Crystal record: In3Al4AsBi6 (R3m)

This crystal was modelled from In3Al4AsSb6 (R3m; itself made from AlSb by substitution) by replacing Sb by Bi.

How was it computed?
VASP relaxed the cell in r2SCAN, with PBE PAW potentials (Al, As, In_d, Bi_d), a 450 eV cutoff, Gaussian smearing of 0.02 eV. A copy was also relaxed with PBEsol (VASP) and the machine-learned potential PET-OMAD-S.

Computing times, on virtual CPUs of a shared AMD EPYC server
Method | k-points | One run
r2SCAN (VASP) | 7×7×7 | 3.7 min on 16 CPUs
PBEsol (VASP) | 7×7×7 | 3.7 min on 8 CPUs
HSE06 (VASP) | 4×4×4 | 60 min on 16 CPUs
PET-OMAD-S | n/a | under 1 s on 1 CPU
One run is the wall time to compute the 14-atom cell from scratch, at fixed geometry with those k-points, plus any analysis of its bands, orbitals and charges, which differs between methods.

What does the calculation predict?
Formation energy (eV/atom): r2SCAN gives −0.059, PBEsol gives 0.068, PET-OMAD-S gives 0.068
Volume per atom (Å³): r2SCAN gives 33.41, PBEsol gives 33.09, PET-OMAD-S gives 33.04
Bulk modulus (GPa): PET-OMAD-S gives 42

It has no band gap in r2SCAN.

What is known of its stability?
At 0 K, PET-OMAD-S finds no imaginary vibration in a supercell of 56 atoms.

Where are the atoms?
data_In3Al4AsBi6
_symmetry_space_group_name_H-M 'R3m'
_symmetry_Int_Tables_number 160
_cell_length_a 4.552
_cell_length_b 4.552
_cell_length_c 78.196
_cell_angle_alpha 90
_cell_angle_beta 90
_cell_angle_gamma 120
loop_
_atom_site_label
_atom_site_fract_x
_atom_site_fract_y
_atom_site_fract_z
Al1 0 0 0.0002
Al2 0 0 0.7136
Al3 0 0 0.5735
Al4 0 0 0.2868
As1 0 0 0.1055
In1 0 0 0.429
In2 0 0 0.1393
In3 0 0 0.8574
Bi1 0 0 0.6782
Bi2 0 0 0.3915
Bi3 0 0 0.8203
Bi4 0 0 0.5383
Bi5 0 0 0.2515
Bi6 0 0 0.9649